ZrHfBr4Cl2 (C2/m)

This crystal was modelled from ZrTiCl6 (P-31m; itself made from ZrCl3 by substitution) by replacing Ti by Hf, then replacing 66.7% of the Cl by Br in an ordered pattern.

Method
VASP relaxed the cell in rev-vdW-DF2, with PBE PAW potentials (Cl, Br, Zr_sv, Hf_pv), a 450 eV cutoff, Gaussian smearing of 0.1 eV. That geometry also served for r2SCAN (VASP).

Computing times, on virtual CPUs of a shared server
Method | k-points | One run
rev-vdW-DF2 (VASP) | 7×7×6 | 2.2 min on 6 CPUs
r2SCAN (VASP) | 7×7×6 | 2.3 min on 12 CPUs
One run is the wall time to compute the 8-atom cell from scratch, at fixed geometry with those k-points, plus any analysis of its bands, orbitals and charges, which differs between methods.

The density of states is a broadened average over interpolated bands, and can be 20% or more from the value at the Fermi level itself. The orbitals' densities at the program's own Fermi level add up to more than the rev-vdW-DF2 density of states. Two such values in three are over 10% too low, and some by half. The formation energy's elemental references include the Br2 molecule. The k-mesh alone can make changes of about 3% in the density of states, so its trend here is hardly resolved. A review of the runs doubts the density of states, as the average over energy may be centred away from the program's own Fermi level.

Structure
The crystal is monoclinic, C2/m (No. 12), with a = 6.435 Å, b = 11.731 Å, c = 6.088 Å, β = 90.7°. Its sites are Br 8j (0.325, 0.3377, 0.253); Cl 4i (0.315, 0, 0.260); Hf 2c (0, 0, 1/2); Zr 2a (0, 0, 0).

Properties
Method | Formation energy (eV/atom) | Volume per atom (Å³) | Density of states within 0.4 eV of E_F (states/eV per atom)
rev-vdW-DF2 | −1.715 | 28.72 | 0.31
r2SCAN | n/a | n/a | 0.25

It has no band gap in rev-vdW-DF2, and the states at the Fermi level are mainly Zr d.